Relaxed structures: Zn6S3Se2Te

One point defect at a time was put into Zn6S3Se2Te: Zn vacancy (next to 1 S, 1 Se and 2 Te); Te-on-Se antisite (site 1 of 2); Te interstitial. The perfect cell has 36 atoms. Its lattice was held, and the atoms relaxed.

Zn6S3Se2Te (Cm), relaxed in HSE06:
{"group": "Cm", "cell": {"a": 14.761, "b": 3.988, "c": 9.499, "beta": 105.7}, "sites": [["S", "2a", 0.0681, 0, 0.2529], ["S", "2a", 0.1809, 0.5, 0.9934], ["S", "2a", 0.4046, 0, 0.9378], ["Se", "2a", 0.0113, 0, 0.6579], ["Se", "2a", 0.3512, 0, 0.311], ["Te", "2a", 0.2335, 0.5, 0.5975], ["Zn", "2a", 0.0551, 0.5, 0.1109], ["Zn", "2a", 0.1065, 0.5, 0.7412], ["Zn", "2a", 0.2181, 0, 0.4202], ["Zn", "2a", 0.2759, 0, 0.0459], ["Zn", "2a", 0.3937, 0.5, 0.7965], ["Zn", "2a", 0.4512, 0.5, 0.3848]]}

Zn6S3Se2Te (Cm), relaxed in PBEsol:
{"group": "Cm", "cell": {"a": 14.586, "b": 3.936, "c": 9.38, "beta": 105.8}, "sites": [["S", "2a", 0.068, 0, 0.2525], ["S", "2a", 0.181, 0.5, 0.9941], ["S", "2a", 0.4044, 0, 0.9378], ["Se", "2a", 0.0111, 0, 0.6579], ["Se", "2a", 0.3514, 0, 0.311], ["Te", "2a", 0.2331, 0.5, 0.5975], ["Zn", "2a", 0.0552, 0.5, 0.1107], ["Zn", "2a", 0.1066, 0.5, 0.7419], ["Zn", "2a", 0.2181, 0, 0.4194], ["Zn", "2a", 0.2758, 0, 0.0453], ["Zn", "2a", 0.3935, 0.5, 0.7969], ["Zn", "2a", 0.4518, 0.5, 0.3848]]}

Zn6S3Se2Te (Cm), relaxed in r2SCAN+D3(BJ)-ATM:
{"group": "Cm", "cell": {"a": 14.625, "b": 3.947, "c": 9.401, "beta": 105.84}, "sites": [["S", "2a", 0.068, 0, 0.2525], ["S", "2a", 0.181, 0.5, 0.994], ["S", "2a", 0.4044, 0, 0.938], ["Se", "2a", 0.011, 0, 0.6582], ["Se", "2a", 0.3516, 0, 0.3111], ["Te", "2a", 0.233, 0.5, 0.5973], ["Zn", "2a", 0.0552, 0.5, 0.1107], ["Zn", "2a", 0.1064, 0.5, 0.7415], ["Zn", "2a", 0.2184, 0, 0.4193], ["Zn", "2a", 0.2758, 0, 0.0455], ["Zn", "2a", 0.3934, 0.5, 0.7969], ["Zn", "2a", 0.4519, 0.5, 0.3849]]}

A neutral Zn vacancy (next to 1 S, 1 Se and 2 Te) in Zn6S3Se2Te (Cm), 36-atom cell, relaxed in HSE06:
35
Lattice="-2.5597 0 9.1475 -7.3806 -5.9818 0.0092 7.3806 -5.9818 -0.0092" pbc="T T T"
Zn -3.449 -5.935 0.421
Zn 3.932 -4.034 0.412
Zn 3.982 -7.976 0.58
Zn 0.485 -9.874 1.003
Zn 0.485 -6.078 1.003
Zn 0.569 -1.994 1.056
S 0.288 -7.976 2.298
S -7.022 -5.929 2.311
S 0.358 -4.041 2.302
Se -2.982 -10.029 2.854
Se -2.982 -5.922 2.854
Se -3.047 -1.994 2.982
Zn -1.713 -7.976 3.437
Zn 5.692 -6.083 3.522
Zn -1.689 -3.886 3.531
Zn -5.214 -5.982 3.712
Zn 2.166 -3.987 3.702
Te -5.498 -7.976 5.43
Te 1.951 -6.563 5.427
Te -5.43 -3.407 5.436
Se -1.606 -7.976 5.989
Se -1.442 -4.048 6.042
Se -8.822 -5.922 6.051
Zn -0.285 -9.857 6.806
Zn -0.285 -6.094 6.806
Zn -0.359 -1.994 6.812
Zn -3.653 -7.976 7.3
Zn 3.8 -6.051 7.287
Zn -3.58 -3.918 7.296
S -3.865 -10.012 8.517
S -3.865 -5.94 8.517
S -3.76 -1.994 8.666
S -7.229 -7.976 9.115
S 0.118 -6.021 9.104
S -7.262 -3.949 9.113

A neutral Zn vacancy (next to 1 S, 1 Se and 2 Te) in Zn6S3Se2Te (Cm), 36-atom cell, relaxed in PBEsol:
35
Lattice="-2.536 0 9.031 -7.2929 -5.9043 0.0145 7.2929 -5.9043 -0.0145" pbc="T T T"
Zn -3.413 -5.859 0.424
Zn 3.88 -3.981 0.409
Zn 3.94 -7.872 0.564
Zn 0.477 -9.75 0.988
Zn 0.477 -5.995 0.988
Zn 0.575 -1.968 1.043
S 0.309 -7.872 2.299
S -6.938 -5.854 2.282
S 0.355 -3.987 2.267
Se -2.953 -9.901 2.828
Se -2.953 -5.844 2.828
Se -3.062 -1.968 2.967
Zn -1.694 -7.872 3.407
Zn 5.63 -6.006 3.453
Zn -1.663 -3.835 3.467
Zn -5.167 -5.789 3.727
Zn 2.125 -4.051 3.712
Te -5.435 -7.872 5.345
Te 1.923 -6.398 5.317
Te -5.37 -3.442 5.332
Se -1.583 -7.872 5.918
Se -8.724 -5.851 5.968
Se -1.431 -3.99 5.954
Zn -0.27 -9.745 6.709
Zn -0.27 -6 6.709
Zn -0.338 -1.968 6.721
Zn -3.627 -7.872 7.204
Zn 3.743 -5.961 7.177
Zn -3.55 -3.879 7.192
S -3.827 -9.878 8.415
S -3.827 -5.867 8.415
S -3.73 -1.968 8.547
S -7.146 -7.872 9.006
S 0.11 -5.945 8.987
S -7.183 -3.895 9.002

A neutral Zn vacancy (next to 1 S, 1 Se and 2 Te) in Zn6S3Se2Te (Cm), 36-atom cell, relaxed in r2SCAN:
35
Lattice="-2.5532 0 9.0878 -7.3411 -5.945 0.0149 7.3411 -5.945 -0.0149" pbc="T T T"
Zn -3.433 -5.899 0.425
Zn 3.908 -4.01 0.41
Zn 3.965 -7.927 0.566
Zn 0.483 -9.817 0.992
Zn 0.483 -6.036 0.992
Zn 0.576 -1.982 1.053
S 0.282 -7.927 2.283
S -6.98 -5.891 2.3
S 0.361 -4.018 2.285
Se -2.972 -9.969 2.844
Se -2.972 -5.884 2.844
Se -3.034 -1.982 2.962
Zn -1.709 -7.927 3.422
Zn 5.668 -6.041 3.481
Zn -1.673 -3.867 3.496
Zn -5.194 -5.875 3.726
Zn 2.148 -4.034 3.711
Te -5.472 -7.927 5.387
Te 1.931 -6.472 5.373
Te -5.41 -3.436 5.388
Se -1.603 -7.927 5.958
Se -8.783 -5.89 6.014
Se -1.442 -4.018 5.999
Zn -0.288 -9.806 6.756
Zn -0.288 -6.048 6.756
Zn -0.348 -1.982 6.764
Zn 3.772 -6.008 7.23
Zn -3.569 -3.9 7.245
Zn -3.649 -7.927 7.254
S -3.855 -9.95 8.466
S -3.855 -5.903 8.466
S -3.746 -1.982 8.606
S 0.11 -5.985 9.042
S -7.196 -7.927 9.062
S -7.231 -3.923 9.057

A neutral Zn vacancy (next to 1 S, 1 Se and 2 Te) in Zn6S3Se2Te (Cm), 36-atom cell, relaxed in r2SCAN+D3(BJ)-ATM:
35
Lattice="-2.5451 0 9.0501 -7.3125 -5.9207 0.0163 7.3125 -5.9207 -0.0163" pbc="T T T"
Zn -3.421 -5.875 0.425
Zn 3.892 -3.993 0.409
Zn 3.949 -7.894 0.562
Zn 0.481 -9.777 0.988
Zn 0.481 -6.012 0.988
Zn 0.575 -1.974 1.05
S 0.294 -7.894 2.284
S -6.954 -5.867 2.29
S 0.359 -4.001 2.274
Se -2.96 -9.927 2.834
Se -2.96 -5.861 2.834
Se -3.037 -1.974 2.956
Zn -1.699 -7.894 3.412
Zn 5.646 -6.018 3.463
Zn -1.667 -3.85 3.479
Zn -5.174 -5.83 3.721
Zn 2.138 -4.038 3.705
Te 1.922 -6.438 5.34
Te -5.454 -7.894 5.36
Te -5.39 -3.43 5.357
Se -1.598 -7.894 5.933
Se -8.751 -5.866 5.988
Se -1.438 -4.002 5.971
Zn -0.286 -9.768 6.725
Zn -0.286 -6.021 6.725
Zn -0.347 -1.974 6.737
Zn -3.641 -7.894 7.223
Zn 3.755 -5.982 7.197
Zn -3.558 -3.886 7.213
S -3.842 -9.908 8.431
S -3.842 -5.88 8.431
S -3.736 -1.974 8.57
S -7.169 -7.894 9.028
S 0.108 -5.961 9.004
S -7.204 -3.907 9.02

A neutral Te-on-Se antisite (site 1 of 2) in Zn6S3Se2Te (Cm), 36-atom cell, relaxed in HSE06:
36
Lattice="-2.5597 0 9.1475 -7.3806 -5.9818 0.0092 7.3806 -5.9818 -0.0092" pbc="T T T"
Zn 3.961 -7.976 0.42
Zn -3.442 -5.977 0.437
Zn 3.939 -3.993 0.428
Zn 0.531 -9.982 0.998
Zn 0.531 -5.97 0.998
Zn 0.524 -1.994 1.015
S 0.385 -7.976 2.268
S -7.023 -5.983 2.322
S 0.357 -3.987 2.313
Se -2.998 -9.979 2.836
Se -2.998 -5.973 2.836
Se -2.996 -1.994 2.852
Zn -1.698 -7.976 3.389
Zn 5.677 -5.984 3.509
Zn -1.703 -3.986 3.519
Zn 2.131 -7.976 3.84
Zn -5.232 -5.997 3.844
Zn 2.149 -3.972 3.835
Te 1.951 -5.967 5.448
Te -5.505 -7.976 5.472
Te -5.43 -4.003 5.458
Te -1.516 -7.976 6.006
Se -8.902 -6 6.027
Se -1.522 -3.97 6.018
Zn -0.251 -10.071 6.808
Zn -0.251 -5.88 6.808
Zn -0.348 -1.994 6.789
Zn 3.777 -5.978 7.286
Zn -3.603 -3.992 7.295
Zn -3.717 -7.976 7.352
S -3.835 -9.986 8.602
S -3.835 -5.965 8.602
S -3.811 -1.994 8.58
S -7.259 -7.976 9.098
S 0.138 -5.972 9.105
S -7.242 -3.998 9.114

A neutral Te-on-Se antisite (site 1 of 2) in Zn6S3Se2Te (Cm), 36-atom cell, relaxed in PBEsol:
36
Lattice="-2.536 0 9.031 -7.2929 -5.9043 0.0145 7.2929 -5.9043 -0.0145" pbc="T T T"
Zn 3.913 -7.872 0.407
Zn -3.402 -5.9 0.429
Zn 3.891 -3.94 0.414
Zn 0.526 -9.854 0.981
Zn 0.526 -5.891 0.981
Zn 0.517 -1.968 1.001
S 0.381 -7.872 2.231
S -6.941 -5.905 2.294
S 0.352 -3.935 2.279
Se -2.959 -9.849 2.803
Se -2.959 -5.896 2.803
Se -2.959 -1.968 2.819
Zn -1.668 -7.872 3.344
Zn 5.617 -5.906 3.461
Zn -1.676 -3.934 3.475
Zn 2.104 -7.872 3.781
Zn -5.169 -5.922 3.79
Zn 2.124 -3.919 3.776
Te -5.452 -7.872 5.406
Te 1.919 -5.889 5.374
Te -5.374 -3.951 5.389
Te -1.506 -7.872 5.931
Se -1.513 -3.919 5.942
Se -8.806 -5.921 5.956
Zn -0.252 -9.942 6.728
Zn -0.252 -5.803 6.728
Zn -0.353 -1.968 6.711
Zn 3.722 -5.9 7.192
Zn -3.57 -3.94 7.207
Zn -3.683 -7.872 7.263
S -3.799 -9.857 8.494
S -3.799 -5.888 8.494
S -3.775 -1.968 8.471
S -7.181 -7.872 8.994
S 0.13 -5.895 8.995
S -7.163 -3.945 9.01

A neutral Te-on-Se antisite (site 1 of 2) in Zn6S3Se2Te (Cm), 36-atom cell, relaxed in r2SCAN:
36
Lattice="-2.5532 0 9.0878 -7.3411 -5.945 0.0149 7.3411 -5.945 -0.0149" pbc="T T T"
Zn 3.939 -7.927 0.412
Zn -3.424 -5.94 0.435
Zn 3.917 -3.968 0.42
Zn 0.529 -9.921 0.988
Zn 0.529 -5.933 0.988
Zn 0.521 -1.982 1.007
S 0.382 -7.927 2.248
S -6.987 -5.945 2.309
S 0.354 -3.963 2.294
Se -2.981 -9.917 2.82
Se -2.981 -5.936 2.82
Se -2.978 -1.982 2.837
Zn -1.684 -7.927 3.367
Zn 5.65 -5.947 3.482
Zn -1.691 -3.962 3.497
Zn 2.121 -7.927 3.806
Zn -5.203 -5.961 3.817
Zn 2.139 -3.947 3.802
Te -5.486 -7.927 5.437
Te 1.933 -5.93 5.407
Te -5.408 -3.978 5.422
Te -1.517 -7.927 5.972
Se -8.863 -5.963 5.997
Se -1.522 -3.945 5.982
Zn -0.354 -1.982 6.747
Zn -0.253 -10.01 6.765
Zn -0.253 -5.843 6.765
Zn 3.749 -5.941 7.236
Zn -3.708 -7.927 7.307
Zn -3.592 -3.968 7.251
S -3.825 -9.925 8.548
S -3.825 -5.928 8.548
S -3.8 -1.982 8.526
S -7.229 -7.927 9.047
S 0.13 -5.935 9.047
S -7.212 -3.974 9.062

A neutral Te-on-Se antisite (site 1 of 2) in Zn6S3Se2Te (Cm), 36-atom cell, relaxed in r2SCAN+D3(BJ)-ATM:
36
Lattice="-2.5451 0 9.0501 -7.3125 -5.9207 0.0163 7.3125 -5.9207 -0.0163" pbc="T T T"
Zn 3.923 -7.894 0.408
Zn -3.411 -5.917 0.433
Zn 3.901 -3.951 0.416
Zn 0.527 -9.881 0.983
Zn 0.527 -5.908 0.983
Zn 0.518 -1.974 1.003
S 0.381 -7.894 2.236
S -6.961 -5.921 2.3
S 0.352 -3.947 2.283
Se -2.967 -9.877 2.809
Se -2.967 -5.912 2.809
Se -2.964 -1.974 2.825
Zn -1.674 -7.894 3.353
Zn 5.631 -5.922 3.468
Zn -1.682 -3.946 3.484
Zn 2.115 -7.894 3.786
Zn -5.18 -5.937 3.799
Zn 2.132 -3.93 3.782
Te -5.469 -7.894 5.415
Te 1.923 -5.906 5.383
Te -5.389 -3.962 5.399
Te -1.514 -7.894 5.948
Se -8.832 -5.938 5.974
Se -1.52 -3.929 5.958
Zn -0.254 -9.97 6.738
Zn -0.254 -5.819 6.738
Zn -0.355 -1.974 6.721
Zn 3.731 -5.917 7.206
Zn -3.582 -3.951 7.222
Zn -3.698 -7.894 7.278
S -3.813 -9.885 8.513
S -3.813 -5.903 8.513
S -3.788 -1.974 8.491
S -7.203 -7.894 9.013
S 0.127 -5.911 9.012
S -7.185 -3.957 9.029

A neutral Te interstitial in Zn6S3Se2Te (Cm), 36-atom cell, relaxed in HSE06:
37
Lattice="-2.5597 0 9.1475 -7.3806 -5.9818 0.0092 7.3806 -5.9818 -0.0092" pbc="T T T"
S -4.648 -4.003 0.023
Zn 3.958 -7.956 0.437
Zn -3.305 -5.946 0.469
Zn 4.061 -3.975 0.477
Zn 0.562 -5.589 0.745
Zn 0.614 -10.388 0.972
Zn 0.635 -2.072 1.01
S -0.529 -7.496 1.068
S -6.902 -6.228 2.43
S 0.434 -3.966 2.368
Se -2.79 -1.999 2.831
Se -3.006 -10.042 2.927
Te 0.386 -8.647 2.939
Se -2.95 -5.988 2.932
Zn -1.611 -4.035 3.55
Zn 5.805 -5.976 3.561
Zn -2.027 -8.029 3.922
Zn 2.167 -3.97 3.927
Zn 2.578 -7.882 4.036
Zn -5.149 -6.044 3.975
Te 1.961 -5.957 5.541
Te -5.45 -3.976 5.49
Te -5.241 -8.008 5.646
Se -1.394 -3.933 6.017
Se -8.793 -5.987 6.063
Se -1.521 -7.967 6.308
Zn -0.285 -5.957 6.835
Zn -0.155 -1.967 6.802
Zn -0.267 -9.969 6.875
Zn -3.521 -3.73 7.154
Zn 3.853 -6.033 7.276
Zn -3.471 -7.956 7.745
S -3.921 -5.629 8.349
S -3.75 -10.181 8.647
S -3.759 -1.956 8.626
S -7.139 -7.971 9.13
S 0.209 -5.911 9.113

A neutral Te interstitial in Zn6S3Se2Te (Cm), 36-atom cell, relaxed in PBEsol:
37
Lattice="-2.536 0 9.031 -7.2929 -5.9043 0.0145 7.2929 -5.9043 -0.0145" pbc="T T T"
S -4.598 -3.95 0.04
Zn 3.902 -7.854 0.422
Zn -3.266 -5.872 0.455
Zn 4.01 -3.929 0.463
Zn 0.526 -5.53 0.712
Zn 0.6 -10.253 0.964
S -0.604 -7.399 1.042
Zn 0.635 -2.059 0.992
S 0.429 -3.931 2.329
S -6.807 -6.157 2.405
Se -2.737 -1.966 2.789
Se -2.966 -9.91 2.89
Te 0.376 -8.55 2.927
Se -2.917 -5.898 2.89
Zn 5.755 -5.886 3.508
Zn -1.58 -3.98 3.502
Zn -2.011 -7.912 3.878
Zn -5.085 -5.964 3.932
Zn 2.137 -3.916 3.865
Zn 2.558 -7.759 3.962
Te -5.398 -3.913 5.42
Te 1.926 -5.875 5.472
Te -5.158 -7.907 5.587
Se -1.368 -3.879 5.937
Se -8.684 -5.911 5.989
Se -1.517 -7.866 6.24
Zn -0.139 -1.939 6.714
Zn -0.268 -9.837 6.801
Zn -0.289 -5.886 6.762
Zn -3.468 -3.646 7.05
Zn 3.811 -5.972 7.17
Zn -3.432 -7.87 7.683
S -3.898 -5.539 8.207
S -3.717 -10.075 8.539
S -3.724 -1.929 8.528
S -7.057 -7.87 9.021
S 0.185 -5.841 9.013

A neutral Te interstitial in Zn6S3Se2Te (Cm), 36-atom cell, relaxed in r2SCAN:
37
Lattice="-2.5532 0 9.0878 -7.3411 -5.945 0.0149 7.3411 -5.945 -0.0149" pbc="T T T"
S -4.632 -3.976 0.033
Zn 3.931 -7.907 0.429
Zn -3.289 -5.903 0.465
Zn 4.039 -3.957 0.469
Zn 0.542 -5.543 0.718
Zn 0.606 -10.338 0.97
S -0.541 -7.444 1.031
Zn 0.636 -2.067 1.002
S -6.859 -6.202 2.427
S 0.432 -3.951 2.351
Se -2.77 -1.988 2.813
Se -2.99 -9.981 2.911
Te 0.394 -8.589 2.914
Se -2.935 -5.95 2.915
Zn 5.778 -5.941 3.532
Zn -1.597 -4.012 3.526
Zn -2 -7.979 3.894
Zn 2.155 -3.943 3.897
Zn 2.569 -7.823 4
Zn -5.117 -6.009 3.959
Te 1.941 -5.919 5.504
Te -5.43 -3.945 5.455
Te -5.217 -7.961 5.622
Se -8.751 -5.951 6.031
Se -1.39 -3.908 5.979
Se -1.524 -7.919 6.274
Zn -0.272 -9.906 6.835
Zn -0.292 -5.924 6.795
Zn -0.157 -1.955 6.76
Zn -3.502 -3.682 7.101
Zn 3.829 -6.006 7.22
Zn -3.46 -7.917 7.713
S -3.925 -5.569 8.274
S -3.741 -10.141 8.596
S -3.747 -1.942 8.579
S -7.106 -7.923 9.08
S 0.192 -5.876 9.059

A neutral Te interstitial in Zn6S3Se2Te (Cm), 36-atom cell, relaxed in r2SCAN+D3(BJ)-ATM:
37
Lattice="-2.5451 0 9.0501 -7.3125 -5.9207 0.0163 7.3125 -5.9207 -0.0163" pbc="T T T"
S -4.613 -3.962 0.039
Zn 3.913 -7.876 0.425
Zn -3.272 -5.881 0.465
Zn 4.022 -3.942 0.466
Zn 0.53 -5.524 0.706
Zn 0.604 -10.3 0.967
S -0.559 -7.417 1.028
Zn 0.635 -2.064 0.995
S 0.43 -3.94 2.339
S -6.829 -6.182 2.42
Se -2.753 -1.978 2.799
Se -2.975 -9.939 2.9
Te 0.392 -8.555 2.905
Se -2.923 -5.921 2.905
Zn 5.76 -5.912 3.515
Zn -1.586 -3.994 3.513
Zn -1.994 -7.941 3.882
Zn -5.095 -5.983 3.946
Zn 2.147 -3.926 3.877
Zn 2.564 -7.781 3.975
Te -5.414 -3.924 5.43
Te 1.927 -5.893 5.481
Te -5.194 -7.929 5.602
Se -8.716 -5.926 6.006
Se -1.382 -3.89 5.954
Se -1.523 -7.888 6.252
Zn -0.155 -1.944 6.734
Zn -0.272 -9.865 6.81
Zn -0.295 -5.901 6.773
Zn -3.488 -3.656 7.064
Zn 3.815 -5.986 7.184
Zn -3.453 -7.89 7.686
S -3.913 -5.542 8.229
S -3.736 -1.933 8.546
S -3.729 -10.107 8.56
S -7.078 -7.891 9.047
S 0.185 -5.856 9.03
